Relaxed structures: Sr3LaTa3O12

In Sr3LaTa3O12, every Sr atom was replaced by Ca, Ba or Pb. Each began in the structure of Sr3LaTa3O12, and the atoms and the lattice relaxed within its symmetry.

Sr3LaTa3O12 (R3m), unstable to distortion according to a learned potential, relaxed in PBEsol (VASP):
{"group": "R3m", "cell": {"a": 5.62, "c": 27.059}, "sites": [["La", "3a", 0, 0, 0.1422], ["O", "9b", 0.0014, 0.5007, 0.2912], ["O", "9b", 0.0101, 0.505, 0.8757], ["O", "9b", 0.1671, 0.3342, 0.0408], ["O", "9b", 0.1706, 0.3411, 0.4567], ["Sr", "3a", 0, 0, 0.2862], ["Sr", "3a", 0, 0, 0.7151], ["Sr", "3a", 0, 0, 0.8638], ["Ta", "3a", 0, 0, 0.4238], ["Ta", "3a", 0, 0, 0.5759], ["Ta", "3a", 0, 0, 0.9997]]}

Ba3LaTa3O12 (R3m), unstable to distortion according to a learned potential, relaxed in PBEsol (VASP):
{"group": "R3m", "cell": {"a": 5.733, "c": 27.593}, "sites": [["Ba", "3a", 0, 0, 0.289], ["Ba", "3a", 0, 0, 0.7124], ["Ba", "3a", 0, 0, 0.8668], ["La", "3a", 0, 0, 0.1451], ["O", "9b", 0.0011, 0.5006, 0.8755], ["O", "9b", 0.0015, 0.5008, 0.1225], ["O", "9b", 0.003, 0.5015, 0.7067], ["O", "9b", 0.1674, 0.3348, 0.6241], ["Ta", "3a", 0, 0, 0.0004], ["Ta", "3a", 0, 0, 0.4235], ["Ta", "3a", 0, 0, 0.5766]]}

Ca3LaTa3O12 (R3m), held on the lattice of Sr3LaTa3O12, relaxed in PBEsol (VASP):
{"group": "R3m", "cell": {"a": 5.62, "c": 27.059}, "sites": [["Ca", "3a", 0, 0, 0.1443], ["Ca", "3a", 0, 0, 0.2773], ["Ca", "3a", 0, 0, 0.7238], ["La", "3a", 0, 0, 0.8588], ["O", "9b", 0.01, 0.505, 0.8762], ["O", "9b", 0.1678, 0.3356, 0.0414], ["O", "9b", 0.1684, 0.3368, 0.6237], ["O", "9b", 0.1726, 0.3452, 0.4568], ["Ta", "3a", 0, 0, 0.0009], ["Ta", "3a", 0, 0, 0.4228], ["Ta", "3a", 0, 0, 0.5779]]}
